Relaxed structures: Be2Zn3S5

A uniaxial stress strained Be2Zn3S5 along [0001]. Positive strain is tensile. Indices refer to the conventional cell of the ordered crystal (R3m). On the cubic axes of the simpler crystal in which Be and Zn aren't told apart, [0001] is of the type <111>. The atoms and the rest of the lattice relaxed, so that the only stress is the imposed one.

Be2Zn3S5 (R3m), relaxed in HSE06 (VASP):
{"group": "R3m", "cell": {"a": 3.677, "c": 45.36}, "sites": [["Be", "3a", 0, 0, 0.4037], ["Be", "3a", 0, 0, 0.7972], ["S", "3a", 0, 0, 0.0563], ["S", "3a", 0, 0, 0.2473], ["S", "3a", 0, 0, 0.4498], ["S", "3a", 0, 0, 0.6516], ["S", "3a", 0, 0, 0.8431], ["Zn", "3a", 0, 0, 0.0048], ["Zn", "3a", 0, 0, 0.196], ["Zn", "3a", 0, 0, 0.6003]]}

Be2Zn3S5 (R3m), -1.2% uniaxial strain along [0001], relaxed in HSE06 (VASP):
{"group": "R3m", "cell": {"a": 3.687, "c": 44.771}, "sites": [["Be", "3a", 0, 0, 0.4035], ["Be", "3a", 0, 0, 0.7971], ["S", "3a", 0, 0, 0.0564], ["S", "3a", 0, 0, 0.2475], ["S", "3a", 0, 0, 0.45], ["S", "3a", 0, 0, 0.6518], ["S", "3a", 0, 0, 0.8433], ["Zn", "3a", 0, 0, 0.0045], ["Zn", "3a", 0, 0, 0.1958], ["Zn", "3a", 0, 0, 0.6001]]}

Be2Zn3S5 (R3m), -1.2% uniaxial strain along [0001], relaxed in PBEsol (VASP):
{"group": "R3m", "cell": {"a": 3.656, "c": 44.36}, "sites": [["Be", "3a", 0, 0, 0.2029], ["Be", "3a", 0, 0, 0.5969], ["S", "3a", 0, 0, 0.1563], ["S", "3a", 0, 0, 0.3483], ["S", "3a", 0, 0, 0.55], ["S", "3a", 0, 0, 0.7524], ["S", "3a", 0, 0, 0.9439], ["Zn", "3a", 0, 0, 0.3999], ["Zn", "3a", 0, 0, 0.8039], ["Zn", "3a", 0, 0, 0.9957]]}

Be2Zn3S5 (R3m), -1.2% uniaxial strain along [0001], relaxed in r2SCAN (VASP):
{"group": "R3m", "cell": {"a": 3.676, "c": 44.62}, "sites": [["Be", "3a", 0, 0, 0.2026], ["Be", "3a", 0, 0, 0.5968], ["S", "3a", 0, 0, 0.1561], ["S", "3a", 0, 0, 0.3484], ["S", "3a", 0, 0, 0.55], ["S", "3a", 0, 0, 0.7523], ["S", "3a", 0, 0, 0.9442], ["Zn", "3a", 0, 0, 0.3999], ["Zn", "3a", 0, 0, 0.8038], ["Zn", "3a", 0, 0, 0.9959]]}

Be2Zn3S5 (R3m), +1.2% uniaxial strain along [0001], relaxed in HSE06 (VASP):
{"group": "R3m", "cell": {"a": 3.657, "c": 45.859}, "sites": [["Be", "3a", 0, 0, 0.2028], ["Be", "3a", 0, 0, 0.5962], ["S", "3a", 0, 0, 0.1571], ["S", "3a", 0, 0, 0.3485], ["S", "3a", 0, 0, 0.5503], ["S", "3a", 0, 0, 0.7529], ["S", "3a", 0, 0, 0.9438], ["Zn", "3a", 0, 0, 0.3995], ["Zn", "3a", 0, 0, 0.8039], ["Zn", "3a", 0, 0, 0.995]]}

Be2Zn3S5 (R3m), +1.2% uniaxial strain along [0001], relaxed in PBEsol (VASP):
{"group": "R3m", "cell": {"a": 3.634, "c": 45.437}, "sites": [["Be", "3a", 0, 0, 0.2027], ["Be", "3a", 0, 0, 0.5966], ["S", "3a", 0, 0, 0.1566], ["S", "3a", 0, 0, 0.3486], ["S", "3a", 0, 0, 0.5503], ["S", "3a", 0, 0, 0.7527], ["S", "3a", 0, 0, 0.9442], ["Zn", "3a", 0, 0, 0.3995], ["Zn", "3a", 0, 0, 0.8035], ["Zn", "3a", 0, 0, 0.9953]]}

Be2Zn3S5 (R3m), +1.2% uniaxial strain along [0001], relaxed in r2SCAN (VASP):
{"group": "R3m", "cell": {"a": 3.656, "c": 45.704}, "sites": [["Be", "3a", 0, 0, 0.2024], ["Be", "3a", 0, 0, 0.5966], ["S", "3a", 0, 0, 0.1564], ["S", "3a", 0, 0, 0.3487], ["S", "3a", 0, 0, 0.5503], ["S", "3a", 0, 0, 0.7527], ["S", "3a", 0, 0, 0.9444], ["Zn", "3a", 0, 0, 0.3995], ["Zn", "3a", 0, 0, 0.8035], ["Zn", "3a", 0, 0, 0.9955]]}

Be2Zn3S5 (R3m), +2.4% uniaxial strain along [0001], relaxed in HSE06 (VASP):
{"group": "R3m", "cell": {"a": 3.652, "c": 46.403}, "sites": [["Be", "3a", 0, 0, 0.2027], ["Be", "3a", 0, 0, 0.5961], ["S", "3a", 0, 0, 0.1572], ["S", "3a", 0, 0, 0.3486], ["S", "3a", 0, 0, 0.5505], ["S", "3a", 0, 0, 0.753], ["S", "3a", 0, 0, 0.9439], ["Zn", "3a", 0, 0, 0.3994], ["Zn", "3a", 0, 0, 0.8037], ["Zn", "3a", 0, 0, 0.9949]]}

Be2Zn3S5 (R3m), +2.4% uniaxial strain along [0001], relaxed in PBEsol (VASP):
{"group": "R3m", "cell": {"a": 3.624, "c": 45.976}, "sites": [["Be", "3a", 0, 0, 0.4035], ["Be", "3a", 0, 0, 0.7974], ["S", "3a", 0, 0, 0.0557], ["S", "3a", 0, 0, 0.2472], ["S", "3a", 0, 0, 0.4496], ["S", "3a", 0, 0, 0.6513], ["S", "3a", 0, 0, 0.8433], ["Zn", "3a", 0, 0, 0.0048], ["Zn", "3a", 0, 0, 0.1966], ["Zn", "3a", 0, 0, 0.6007]]}

Be2Zn3S5 (R3m), +2.4% uniaxial strain along [0001], relaxed in r2SCAN (VASP):
{"group": "R3m", "cell": {"a": 3.646, "c": 46.246}, "sites": [["Be", "3a", 0, 0, 0.4035], ["Be", "3a", 0, 0, 0.7976], ["S", "3a", 0, 0, 0.0555], ["S", "3a", 0, 0, 0.2472], ["S", "3a", 0, 0, 0.4496], ["S", "3a", 0, 0, 0.6512], ["S", "3a", 0, 0, 0.8434], ["Zn", "3a", 0, 0, 0.0046], ["Zn", "3a", 0, 0, 0.1966], ["Zn", "3a", 0, 0, 0.6006]]}

Be2Zn3S5 (R3m), +2.4% uniaxial strain along [0001], other dimensions held, relaxed in HSE06 (VASP):
{"group": "R3m", "cell": {"a": 3.673, "c": 46.403}, "sites": [["Be", "3a", 0, 0, 0.4039], ["Be", "3a", 0, 0, 0.7974], ["S", "3a", 0, 0, 0.056], ["S", "3a", 0, 0, 0.2471], ["S", "3a", 0, 0, 0.4496], ["S", "3a", 0, 0, 0.6514], ["S", "3a", 0, 0, 0.8429], ["Zn", "3a", 0, 0, 0.0049], ["Zn", "3a", 0, 0, 0.1962], ["Zn", "3a", 0, 0, 0.6005]]}

Be2Zn3S5 (R3m), +2.4% uniaxial strain along [0001], other dimensions held, relaxed in PBEsol (VASP):
{"group": "R3m", "cell": {"a": 3.645, "c": 45.976}, "sites": [["Be", "3a", 0, 0, 0.4034], ["Be", "3a", 0, 0, 0.7975], ["S", "3a", 0, 0, 0.0557], ["S", "3a", 0, 0, 0.2473], ["S", "3a", 0, 0, 0.4496], ["S", "3a", 0, 0, 0.6513], ["S", "3a", 0, 0, 0.8434], ["Zn", "3a", 0, 0, 0.0047], ["Zn", "3a", 0, 0, 0.1966], ["Zn", "3a", 0, 0, 0.6006]]}

Be2Zn3S5 (R3m), +2.4% uniaxial strain along [0001], other dimensions held, relaxed in r2SCAN (VASP):
{"group": "R3m", "cell": {"a": 3.666, "c": 46.246}, "sites": [["Be", "3a", 0, 0, 0.2023], ["Be", "3a", 0, 0, 0.5965], ["S", "3a", 0, 0, 0.1565], ["S", "3a", 0, 0, 0.3487], ["S", "3a", 0, 0, 0.5504], ["S", "3a", 0, 0, 0.7527], ["S", "3a", 0, 0, 0.9445], ["Zn", "3a", 0, 0, 0.3995], ["Zn", "3a", 0, 0, 0.8034], ["Zn", "3a", 0, 0, 0.9955]]}
